Relaxed structures: Ge9Si

Shear strain was applied to Ge9Si between [001] and [110]. The strain is the decrease of the right angle between them, in hundredths of a radian. Indices refer to the conventional cell of the ordered crystal (I-4m2). On the cubic axes of the simpler crystal in which Si and Ge aren't told apart, [001] is of the type <100> and [110] is of the type <100>. Only the atoms relaxed in the strained cells.

Ge9Si (I-4m2), relaxed in LDA (VASP):
{"group": "I-4m2", "cell": {"a": 3.967, "c": 27.884}, "sites": [["Ge", "2d", 0, 0.5, 0.75], ["Ge", "4e", 0, 0, 0.0989], ["Ge", "4e", 0, 0, 0.3004], ["Ge", "4f", 0, 0.5, 0.1493], ["Ge", "4f", 0, 0.5, 0.5483], ["Si", "2b", 0, 0, 0.5]]}

Ge9Si (I-4m2), relaxed in PBE (CP2K):
{"group": "I-4m2", "cell": {"a": 4.072, "c": 28.624}, "sites": [["Ge", "2d", 0, 0.5, 0.75], ["Ge", "4e", 0, 0, 0.0986], ["Ge", "4e", 0, 0, 0.3005], ["Ge", "4f", 0, 0.5, 0.149], ["Ge", "4f", 0, 0.5, 0.548], ["Si", "2b", 0, 0, 0.5]]}

Ge9Si (I-4m2), +1.12% shear strain between [001] and [110], relaxed in LDA (VASP):
{"group": "C2", "cell": {"a": 5.61, "b": 5.61, "c": 14.191, "beta": 100.76}, "sites": [["Ge", "2b", 0, 0.2492, 0.5], ["Ge", "4c", 0.0989, 0.0009, 0.1979], ["Ge", "4c", 0.1006, 0.7493, 0.7015], ["Ge", "4c", 0.1996, 0.5007, 0.3993], ["Ge", "4c", 0.2019, 0.2492, 0.9033], ["Si", "2a", 0, 0.5003, 0]]}

Ge9Si (I-4m2), +1.12% shear strain between [001] and [110], relaxed in PBE (CP2K):
{"group": "C2", "cell": {"a": 5.759, "b": 5.759, "c": 14.568, "beta": 100.76}, "sites": [["Ge", "2b", 0, 0.2493, 0.5], ["Ge", "4c", 0.0984, 0.0008, 0.1972], ["Ge", "4c", 0.1011, 0.7493, 0.702], ["Ge", "4c", 0.1995, 0.5007, 0.399], ["Ge", "4c", 0.2022, 0.2493, 0.904], ["Si", "2a", 0, 0.5005, 0]]}

Ge9Si (I-4m2), +2.25% shear strain between [001] and [110], relaxed in LDA (VASP):
{"group": "C2", "cell": {"a": 5.611, "b": 5.61, "c": 14.16, "beta": 100.13}, "sites": [["Ge", "2b", 0, 0.2486, 0.5], ["Ge", "4c", 0.0987, 0.0018, 0.1979], ["Ge", "4c", 0.1007, 0.7486, 0.7015], ["Ge", "4c", 0.1996, 0.5016, 0.3993], ["Ge", "4c", 0.2022, 0.2484, 0.9033], ["Si", "2a", 0, 0.5007, 0]]}

Ge9Si (I-4m2), +2.25% shear strain between [001] and [110], relaxed in r2SCAN (VASP):
{"group": "C2", "cell": {"a": 5.661, "b": 5.661, "c": 14.317, "beta": 100.11}, "sites": [["Ge", "2b", 0, 0.2487, 0.5], ["Ge", "4c", 0.0986, 0.0016, 0.1978], ["Ge", "4c", 0.1009, 0.7487, 0.7016], ["Ge", "4c", 0.1995, 0.5015, 0.3992], ["Ge", "4c", 0.2022, 0.2486, 0.9034], ["Si", "2a", 0, 0.5007, 0]]}

Ge9Si (I-4m2), +2.25% shear strain between [001] and [110], relaxed in PBE (CP2K):
{"group": "C2", "cell": {"a": 5.76, "b": 5.759, "c": 14.536, "beta": 100.13}, "sites": [["Ge", "2b", 0, 0.2486, 0.5], ["Ge", "4c", 0.0981, 0.0015, 0.1972], ["Ge", "4c", 0.1012, 0.7486, 0.702], ["Ge", "4c", 0.1994, 0.5014, 0.399], ["Ge", "4c", 0.2025, 0.2487, 0.904], ["Si", "2a", 0, 0.5008, 0]]}

Ge9Si (I-4m2), +3.38% shear strain between [001] and [110], relaxed in LDA (VASP):
{"group": "C2", "cell": {"a": 5.611, "b": 5.61, "c": 14.13, "beta": 99.51}, "sites": [["Ge", "2b", 0, 0.248, 0.5], ["Ge", "4c", 0.0985, 0.0025, 0.1979], ["Ge", "4c", 0.1009, 0.7478, 0.7015], ["Ge", "4c", 0.1996, 0.5025, 0.3993], ["Ge", "4c", 0.2023, 0.2476, 0.9033], ["Si", "2a", 0, 0.5012, 0]]}

Ge9Si (I-4m2), +3.38% shear strain between [001] and [110], relaxed in PBE (CP2K):
{"group": "C2", "cell": {"a": 5.76, "b": 5.759, "c": 14.505, "beta": 99.51}, "sites": [["Ge", "2b", 0, 0.248, 0.5], ["Ge", "4c", 0.0979, 0.0023, 0.1972], ["Ge", "4c", 0.1013, 0.7479, 0.702], ["Ge", "4c", 0.1993, 0.5021, 0.399], ["Ge", "4c", 0.2028, 0.2481, 0.904], ["Si", "2a", 0, 0.5012, 0]]}
